Mo2CSi (R-3m)

The starting structure is that of TaC (Fm-3m), with half of the C replaced by Si and Ta replaced by Mo in one ordered arrangement.

r2SCAN: meta-GGA DFT (our DFT code), gave the structure
PBEsol: plane-wave DFT (VASP), relaxed for itself
PET-OMat-S: machine-learned potential, relaxed for itself
PBE: plane-wave DFT (our DFT code), relaxed for itself

Computing times, on virtual CPUs of a shared Intel Xeon (Granite Rapids) server
Method | k-points | One run
r2SCAN (our DFT code) | 14×14×14 | 85 s on 1 CPU
r2SCAN (VASP) | 14×14×14 | not given
PBEsol (VASP) | 14×14×14 | not given
PBE (our DFT code) | 14×14×14 | 63 s on 1 CPU
r2SCAN+rVV10 (VASP) | 14×14×14 | not given
PET-OMat-S | n/a | under 1 s on 1 CPU
One run is the wall time to compute the 4-atom cell from scratch, at fixed geometry with those k-points, plus any analysis of its bands, orbitals and charges, which differs between methods.

A machine-learned potential finds that this structure, once disturbed, distorts and gains at least 11 meV per atom. The density of states is a broadened average over interpolated bands, and can be 20% or more from the value at the Fermi level itself. The formation energy's elemental references include diamond-cubic C. The Fermi velocity is from interpolated bands, which at times puts it 10 to 20% too low.

The crystal is trigonal (R-3m). Its primitive cell in POSCAR format:
Mo2CSi
1.0
-3.023 0 0
1.5115 -2.618 0
1.5115 0.8727 6.5058
C Si Mo
1 1 2
Direct
0 0 0
0 0.5 0.5
0.5462 0.2731 0.8193
0.4538 0.7269 0.1807

Property | r2SCAN | PBEsol | PET-OMat-S | PBE
Formation energy (eV/atom) | −0.064 | −0.156 | −0.106 | −0.107
Volume per atom (Å³) | 12.87 | 12.67 | 12.93 | 13.00
Density of states at E_F (states/eV per atom) | 0.69 | 0.73 | n/a | 0.75
Mean Fermi velocity (10⁵ m/s) | 4.2 | 4.1 | n/a | 3.9

It has no band gap in r2SCAN, and the states at the Fermi level are mainly Mo d.

At 0 K, PET-OMat-S finds it unstable against strain.